Relaxed structures: Ag4Pd4Ge

In Ag4Pd4Ge, every Ag atom was replaced by Li, Mn or Au. Each began in the structure of Ag4Pd4Ge, and the atoms and the lattice relaxed within its symmetry.

Ag4Pd4Ge (I4/mmm), relaxed in rev-vdW-DF2 (VASP):
{"group": "I4/mmm", "cell": {"a": 8.253, "c": 4.213}, "sites": [["Ag", "8h", 0.1679, 0.1679, 0.5], ["Ge", "2a", 0, 0, 0], ["Pd", "8i", 0, 0.3267, 0]]}

Ag4Pd4Ge (I4/mmm), relaxed in GAM (VASP):
{"group": "I4/mmm", "cell": {"a": 8.463, "c": 4.305}, "sites": [["Ag", "8h", 0.1669, 0.1669, 0.5], ["Ge", "2a", 0, 0, 0], ["Pd", "8i", 0, 0.3258, 0]]}

Ag4Pd4Ge (I4/mmm), relaxed in r2SCAN+rVV10 (our DFT code):
{"group": "I4/mmm", "cell": {"a": 8.179, "c": 4.216}, "sites": [["Ag", "8h", 0.1676, 0.1676, 0.5], ["Ge", "2a", 0, 0, 0], ["Pd", "8i", 0, 0.3248, 0]]}

Ag4Pd4Ge (I4/mmm), relaxed in HSE12s (our DFT code):
{"group": "I4/mmm", "cell": {"a": 8.189, "c": 4.355}, "sites": [["Ag", "8h", 0.168, 0.168, 0.5], ["Ge", "2a", 0, 0, 0], ["Pd", "8i", 0, 0.3155, 0]]}

Ag4Pd4Ge (I4/mmm), relaxed in HSE06 (our DFT code):
{"group": "I4/mmm", "cell": {"a": 8.197, "c": 4.319}, "sites": [["Ag", "8h", 0.1679, 0.1679, 0.5], ["Ge", "2a", 0, 0, 0], ["Pd", "8i", 0, 0.3185, 0]]}

Li4Pd4Ge (I4/mmm), relaxed in PBEsol (our DFT code):
{"group": "I4/mmm", "cell": {"a": 7.71, "c": 4.064}, "sites": [["Ge", "2a", 0, 0, 0], ["Li", "8h", 0.1708, 0.1708, 0.5], ["Pd", "8i", 0, 0.3206, 0]]}

Li4Pd4Ge (I4/mmm), relaxed in r2SCAN+rVV10 (our DFT code):
{"group": "I4/mmm", "cell": {"a": 7.735, "c": 4.07}, "sites": [["Ge", "2a", 0, 0, 0], ["Li", "8h", 0.1707, 0.1707, 0.5], ["Pd", "8i", 0, 0.3199, 0]]}

Li4Pd4Ge (I4/mmm), relaxed in HSE06 (our DFT code):
{"group": "I4/mmm", "cell": {"a": 7.792, "c": 4.093}, "sites": [["Ge", "2a", 0, 0, 0], ["Li", "8h", 0.1726, 0.1726, 0.5], ["Pd", "8i", 0, 0.3164, 0]]}

Mn4Pd4Ge (I4/mmm), spin-polarized, not the ground state, relaxed in PBEsol (our DFT code):
{"group": "I4/mmm", "cell": {"a": 8.035, "c": 3.923}, "sites": [["Ge", "2a", 0, 0, 0], ["Mn", "8h", 0.1646, 0.1646, 0.5], ["Pd", "8i", 0, 0.3244, 0]]}

Mn4Pd4Ge (I4/mmm), spin-polarized, not the ground state, relaxed in r2SCAN+rVV10 (our DFT code):
{"group": "I4/mmm", "cell": {"a": 8.259, "c": 3.893}, "sites": [["Ge", "2a", 0, 0, 0], ["Mn", "8h", 0.1657, 0.1657, 0.5], ["Pd", "8i", 0, 0.3248, 0]]}

Mn4Pd4Ge (I4/mmm), spin-polarized, not the ground state, relaxed in HSE06 (our DFT code):
{"group": "I4/mmm", "cell": {"a": 8.291, "c": 4.063}, "sites": [["Ge", "2a", 0, 0, 0], ["Mn", "8h", 0.1674, 0.1674, 0.5], ["Pd", "8i", 0, 0.3222, 0]]}

Pd4Au4Ge (I4/mmm), relaxed in rev-vdW-DF2 (VASP):
{"group": "I4/mmm", "cell": {"a": 8.339, "c": 4.21}, "sites": [["Au", "8h", 0.1682, 0.1682, 0.5], ["Ge", "2a", 0, 0, 0], ["Pd", "8i", 0, 0.3277, 0]]}

Pd4Au4Ge (I4/mmm), relaxed in GAM (VASP):
{"group": "I4/mmm", "cell": {"a": 8.511, "c": 4.274}, "sites": [["Au", "8h", 0.1672, 0.1672, 0.5], ["Ge", "2a", 0, 0, 0], ["Pd", "8i", 0, 0.3264, 0]]}

Pd4Au4Ge (I4/mmm), relaxed in r2SCAN+rVV10 (our DFT code):
{"group": "I4/mmm", "cell": {"a": 8.255, "c": 4.216}, "sites": [["Au", "8h", 0.1681, 0.1681, 0.5], ["Ge", "2a", 0, 0, 0], ["Pd", "8i", 0, 0.3251, 0]]}

Mn4Pd4Ge (I4/mmm), held on the lattice of Ag4Pd4Ge, spin-polarized, relaxed in r2SCAN (our DFT code):
{"group": "I4/mmm", "cell": {"a": 8.214, "c": 4.252}, "sites": [["Ge", "2a", 0, 0, 0], ["Mn", "8h", 0.1684, 0.1684, 0.5], ["Pd", "8i", 0, 0.3222, 0]]}

Mn4Pd4Ge (I4/mmm), held on the lattice of Ag4Pd4Ge, spin-polarized, relaxed in PBEsol (our DFT code):
{"group": "I4/mmm", "cell": {"a": 8.17, "c": 4.168}, "sites": [["Ge", "2a", 0, 0, 0], ["Mn", "8h", 0.1667, 0.1667, 0.5], ["Pd", "8i", 0, 0.3229, 0]]}

Mn4Pd4Ge (I4/mmm), held on the lattice of Ag4Pd4Ge, spin-polarized, relaxed in r2SCAN+rVV10 (our DFT code):
{"group": "I4/mmm", "cell": {"a": 8.179, "c": 4.216}, "sites": [["Ge", "2a", 0, 0, 0], ["Mn", "8h", 0.1681, 0.1681, 0.5], ["Pd", "8i", 0, 0.323, 0]]}

Mn4Pd4Ge (I4/mmm), held on the lattice of Ag4Pd4Ge, spin-polarized, relaxed in HSE06 (our DFT code):
{"group": "I4/mmm", "cell": {"a": 8.197, "c": 4.32}, "sites": [["Ge", "2a", 0, 0, 0], ["Mn", "8h", 0.1693, 0.1693, 0.5], ["Pd", "8i", 0, 0.3188, 0]]}
